Relaxed structures: Co5GeSi4

Films of Co5GeSi4 with (110) faces were cut to different thicknesses. Each has the bulk's composition, and bare surfaces. Indices refer to the conventional cell of the ordered crystal (P4/m). On the cubic axes of the simpler crystal in which Si and Ge aren't told apart, (110) is of the type {310}. The in-plane lattice was held at the bulk's, and all atoms relaxed.

The (110) surface of Co5GeSi4 (P4/m), 4.5 Å film, relaxed in r2SCAN:
10
Lattice="2.6156 0 0 0 9.0711 0 0 0 16.9579" pbc="T T F"
Si 1.308 3.626 6.656
Co 0 7.942 6.869
Si 1.308 6.172 7.358
Co 0 2.103 7.771
Ge 1.308 0 8.479
Co 0 4.536 8.479
Co 0 6.968 9.187
Si 1.308 2.899 9.6
Co 0 1.129 10.089
Si 1.308 5.446 10.302

The (110) surface of Co5GeSi4 (P4/m), 4.5 Å film, relaxed in PBEsol:
10
Lattice="2.6329 0 0 0 9.0548 0 0 0 16.9579" pbc="T T F"
Si 1.316 3.611 6.679
Co 0 7.96 6.876
Si 1.316 6.204 7.416
Co 0 2.064 7.73
Ge 1.316 0 8.479
Co 0 4.527 8.479
Co 0 6.99 9.228
Si 1.316 2.851 9.542
Co 0 1.095 10.082
Si 1.316 5.444 10.279

The (110) surface of Co5GeSi4 (P4/m), 9.1 Å film, relaxed in r2SCAN:
20
Lattice="2.6156 0 0 0 9.0711 0 0 0 21.4845" pbc="T T F"
Si 1.308 3.672 6.77
Co 0 7.616 6.995
Si 1.308 5.904 7.472
Ge 1.308 0.237 7.862
Co 0 2.185 7.88
Co 0 4.539 8.911
Co 0 7.042 9.424
Si 1.308 2.781 9.649
Co 0 0.741 10.025
Si 1.308 5.488 10.542
Si 1.308 8.118 10.943
Co 0 3.795 11.46
Si 1.308 1.754 11.836
Co 0 6.564 12.06
Co 0 9.067 12.574
Co 0 2.35 13.604
Ge 1.308 4.299 13.622
Si 1.308 7.703 14.012
Co 0 5.991 14.489
Si 1.308 0.863 14.714

The (110) surface of Co5GeSi4 (P4/m), 9.1 Å film, relaxed in PBEsol:
20
Lattice="2.6329 0 0 0 9.0548 0 0 0 21.4845" pbc="T T F"
Si 1.316 3.603 6.757
Co 0 7.581 7.006
Si 1.316 5.853 7.418
Co 0 2.135 7.891
Ge 1.316 0.172 7.955
Co 0 4.537 8.886
Co 0 7.058 9.427
Si 1.316 2.777 9.634
Co 0 0.736 10.055
Si 1.316 5.489 10.511
Si 1.316 8.093 10.974
Co 0 3.791 11.429
Si 1.316 1.75 11.851
Co 0 6.524 12.058
Co 0 9.045 12.599
Ge 1.316 4.355 13.53
Co 0 2.392 13.594
Si 1.316 7.729 14.067
Co 0 6.001 14.479
Si 1.316 0.924 14.727

The (110) surface of Co5GeSi4 (P4/m), 18.1 Å film, relaxed in r2SCAN:
40
Lattice="2.6156 0 0 0 9.0711 0 0 0 30.5377" pbc="T T F"
Si 1.308 4.38 6.427
Si 1.308 2.097 6.615
Co 0 5.824 7.542
Co 0 0.729 7.862
Ge 1.308 7.778 7.905
Co 0 3.382 8.291
Si 1.308 1.887 9.364
Si 1.308 4.963 9.425
Co 0 6.848 9.841
Co 0 0.487 10.603
Co 0 3.202 10.892
Si 1.308 7.869 11.393
Si 1.308 1.633 12.071
Ge 1.308 4.485 12.513
Co 0 6.457 12.571
Co 0 0.029 13.216
Co 0 2.692 13.661
Si 1.308 7.329 14.182
Co 0 5.161 14.78
Si 1.308 1.076 14.914
Si 1.308 3.46 15.624
Co 0 8.445 15.757
Si 1.308 6.277 16.355
Co 0 1.843 16.876
Co 0 4.507 17.322
Ge 1.308 0.051 18.025
Co 0 7.15 17.967
Si 1.308 2.903 18.467
Si 1.308 5.738 19.145
Co 0 1.334 19.645
Co 0 4.048 19.935
Co 0 6.759 20.696
Si 1.308 8.644 21.113
Si 1.308 2.649 21.174
Co 0 1.153 22.247
Ge 1.308 5.828 22.633
Co 0 3.807 22.676
Co 0 7.782 22.996
Si 1.308 2.438 23.922
Si 1.308 0.155 24.11

The (110) surface of Co5GeSi4 (P4/m), 18.1 Å film, relaxed in PBEsol:
40
Lattice="2.6329 0 0 0 9.0548 0 0 0 30.5377" pbc="T T F"
Si 1.316 4.412 6.472
Si 1.316 2.118 6.624
Co 0 5.837 7.604
Co 0 0.749 7.872
Ge 1.316 7.795 7.968
Co 0 3.398 8.315
Si 1.316 1.899 9.372
Si 1.316 4.958 9.488
Co 0 6.851 9.879
Co 0 0.493 10.598
Co 0 3.214 10.907
Si 1.316 7.875 11.415
Si 1.316 1.632 12.076
Ge 1.316 4.484 12.534
Co 0 6.452 12.572
Co 0 0.032 13.222
Co 0 2.69 13.667
Si 1.316 7.322 14.183
Co 0 5.155 14.769
Si 1.316 1.068 14.917
Si 1.316 3.459 15.621
Co 0 8.427 15.769
Si 1.316 6.261 16.354
Co 0 1.838 16.871
Co 0 4.495 17.316
Ge 1.316 0.044 18.003
Co 0 7.13 17.965
Si 1.316 2.895 18.461
Si 1.316 5.707 19.122
Co 0 1.314 19.631
Co 0 4.034 19.94
Co 0 6.731 20.659
Si 1.316 8.625 21.049
Si 1.316 2.628 21.166
Co 0 1.129 22.222
Ge 1.316 5.787 22.57
Co 0 3.778 22.665
Co 0 7.746 22.933
Si 1.316 2.409 23.914
Si 1.316 0.115 24.066
